Mo5S2Se4Te4 (P3m1)

Mo5S2Se4Te4 was built from Pt5S2Se4Te4 (P3m1; itself made from PtSe2 by substitution) by replacing Pt by Sn, then replacing Sn by Mo.

How was it computed?
We optimised the atoms and lattice with plane-wave rev-vdW-DF2 in VASP, keeping the symmetry. We then ran the hybrid HSE06 (VASP) on the result.

Computing times, on virtual CPUs of a shared AMD EPYC server
Method | k-points | One run
rev-vdW-DF2 (VASP) | 10×10×1 | not given
HSE06 (VASP) | 10×10×1 | not given
PBEsol+DMFT (w2dynamics) | 12×12×1 | 20 min on 16 CPUs
One run is the wall time to compute the 15-atom cell from scratch, at fixed geometry with those k-points, plus any analysis of its bands, orbitals and charges, which differs between methods. HSE06 (VASP) takes its exact exchange from every second k-point along each axis. DMFT's k-points and times are for primitive cells, which can have fewer atoms, and one run covers its bands and all the iterations of its loop.

The cell's proportions changed by 25% as it relaxed. A machine-learned potential finds that this structure, once disturbed, distorts and gains at least 121 meV per atom. The formation energy's elemental references include the S8 molecule. HSE06 tends to make a metal's bands too wide and its moments too large, so a GGA is often nearer to measurement. The density of states is a broadened average over interpolated bands, and can be 20% or more from the value at the Fermi level itself.

What does the calculation predict?
Property | Method and value
Formation energy (eV/atom) | rev-vdW-DF2 gives −0.356
Volume per atom (Å³) | rev-vdW-DF2 gives 21.74
Density of states within 0.4 eV of E_F (states/eV per atom) | rev-vdW-DF2 gives 0.53, HSE06 gives 0.34

It has no band gap in rev-vdW-DF2, and the states at the Fermi level are mainly Mo d. It has none in HSE06 either. Dynamical mean-field theory (PBEsol+DMFT in w2dynamics; U = 3.2 eV and J = 0.53 eV on Mo d; a static U of 3 eV on S p and 3 eV on Se p and 2 eV on Te p) describes the paramagnet at 600 K. Such results depend on U and J, and some true Mott insulators stay metals. The paramagnet is a Fermi liquid. It has a mass enhancement of 1.1 and no large unscreened d moment.

Where are the atoms?
The crystal is trigonal (P3m1). Its primitive cell in extended XYZ format, in Å:
15
Lattice="3.3567 0 0 -1.6784 2.907 0 0 0 33.418" pbc="T T T"
S 0 0 11.438
S 1.678 0.969 21.43
Se 0 0 5.274
Se 1.678 0.969 2.269
Se 1.678 0.969 8.634
Se 0 0 18.254
Te 1.678 0.969 14.87
Te 0 0 24.502
Te 0 0 32.073
Te 1.678 0.969 28.346
Mo 0 1.938 0.625
Mo 0 1.938 6.955
Mo 0 1.938 12.875
Mo 0 1.938 19.959
Mo 0 1.938 26.422